Relaxed structures: SnC

One point defect at a time was put into SnC: C vacancy; Sn vacancy. The perfect cell has 36 atoms. Its lattice was held, and the atoms relaxed.

A neutral C vacancy in SnC (P63mc), 36-atom cell, relaxed in PBEsol (VASP):
{"group": "R3m", "cell": {"a": 10.66, "c": 17.454}, "sites": [["C", "3a", 0, 0, 0.5146], ["C", "3a", 0, 0, 0.8468], ["C", "9b", 0.2219, 0.1109, 0.0139], ["C", "9b", 0.2219, 0.1109, 0.347], ["C", "9b", 0.2222, 0.1111, 0.6807], ["C", "18c", 0.0013, 0.3344, 0.8473], ["Sn", "3a", 0, 0, 0.0596], ["Sn", "3a", 0, 0, 0.3897], ["Sn", "3a", 0, 0, 0.7218], ["Sn", "9b", 0.2142, 0.1071, 0.2208], ["Sn", "9b", 0.2209, 0.1105, 0.8892], ["Sn", "9b", 0.222, 0.444, 0.2222], ["Sn", "18c", 0.0001, 0.3333, 0.7219]]}

A neutral Sn vacancy in SnC (P63mc), 36-atom cell, spin-polarized, relaxed in PBEsol (VASP):
{"group": "R3m", "cell": {"a": 10.66, "c": 17.454}, "sites": [["C", "3a", 0, 0, 0.1928], ["C", "3a", 0, 0, 0.5138], ["C", "3a", 0, 0, 0.8471], ["C", "9b", 0.2125, 0.4251, 0.677], ["C", "9b", 0.222, 0.444, 0.3477], ["C", "9b", 0.2222, 0.4444, 0.0138], ["C", "18c", 0.0006, 0.3339, 0.1804], ["Sn", "3a", 0, 0, 0.3879], ["Sn", "3a", 0, 0, 0.7218], ["Sn", "9b", 0.2216, 0.4433, 0.8875], ["Sn", "9b", 0.2221, 0.111, 0.5559], ["Sn", "9b", 0.2222, 0.4444, 0.5557], ["Sn", "18c", 0.0014, 0.3364, 0.7227]]}
